Tetragonal AuAl3In2Se8 from first principles

This crystal was built from AgIn5Se8 (P-42m) by replacing 60% of the In by Al in an ordered pattern, then replacing Ag by Au.

HSE06: hybrid DFT (VASP), gave the structure
G0W0@HSE06: many-body GW (VASP), at the HSE06 geometry
r2SCAN: meta-GGA DFT (VASP), relaxed for itself

Computing times, on virtual CPUs of a shared AMD EPYC server
Method | k-points | One run
HSE06 (VASP) | 2×2×1 | 9.4 min on 2 CPUs
r2SCAN (VASP) | 4×4×2 | 3.7 min on 2 CPUs
mBJ (VASP) | 4×4×2 | 8.1 min on 1 CPU
HSE12 (VASP) | 2×2×1 | 3.4 min on 2 CPUs
G0W0@HSE06 (VASP) | 2×2×1 | 21 min on 16 CPUs
evGW0@r2SCAN (VASP) | 2×2×1 | 25 min on 16 CPUs
One run is the wall time to compute the 14-atom cell from scratch, at fixed geometry with those k-points, plus any analysis of its bands, orbitals and charges, which differs between methods. Semilocal runs correct the energies, forces and stresses of HSE06 (VASP) for a coarse k-mesh, and a single run's time leaves them out.

The G0W0@HSE06 gap is rough, as its basis and k-mesh aren't fully converged. Optical values are for the mean permittivity over polarisations, from direct transitions, broadened by 0.1 eV or more, and lack excitons, local fields and phonons. They have a k-mesh of their own (6×6×4), which can leave them a few per cent off. For G0W0@HSE06 they come from the transitions of r2SCAN, all moved by the difference between the direct gaps, which can jump by a few tenths of an eV where that gap changes its k-point or its bands. For HSE06 they come from its own bands, often on a coarser mesh. The onset of absorption is not the band gap. In tests on known crystals, it was typically 23% too low in PBEsol and 8% too low in r2SCAN, but 9% too high with the hybrid HSE06. In tests on transparent crystals, the index at 589 nm was typically 11% too high in PBEsol and 6% too high in r2SCAN, and 3 or 4% off with the hybrid HSE06. The HSE06 k-mesh is coarse, which can put its gap about 0.1 eV off.

data_AuAl3In2Se8
_symmetry_space_group_name_H-M 'P-4'
_symmetry_Int_Tables_number 81
_cell_length_a 5.656
_cell_length_b 5.656
_cell_length_c 11.567
_cell_angle_alpha 90
_cell_angle_beta 90
_cell_angle_gamma 90
loop_
_atom_site_label
_atom_site_fract_x
_atom_site_fract_y
_atom_site_fract_z
Se1 0.229 0.2556 0.3927
Se2 0.2477 0.7154 0.1316
Au1 0 0 0
Al1 0.5 0.5 0.5
Al2 0 0.5 0.2585
In1 0.5 0 0.2509

Property | HSE06 | G0W0@HSE06 | r2SCAN
Band gap (eV) | 1.40 | 1.66 | 0.84
Formation energy (eV/atom) | −0.766 | n/a | −0.770
Volume per atom (Å³) | 26.43 | n/a | 26.31
Onset of strong absorption (10 per μm), in eV | 3.23 | 3.35 | 2.78
Reflectance at 589 nm (%) | 20.9 | 22.3 | 23.3
Refractive index at 589 nm | 2.67 | 2.79 | 2.85

In HSE06 the gap is indirect; the conduction edge is mainly In s, Se s and Se p. The self-consistent evGW0@r2SCAN in the program VASP gives a band gap of 1.52 eV. All-electron LDA in the program FLEUR disagrees on the band gap, giving 0.34 eV.

At 0 K, PBEsol in the program GPAW finds no imaginary vibration at the zone centre.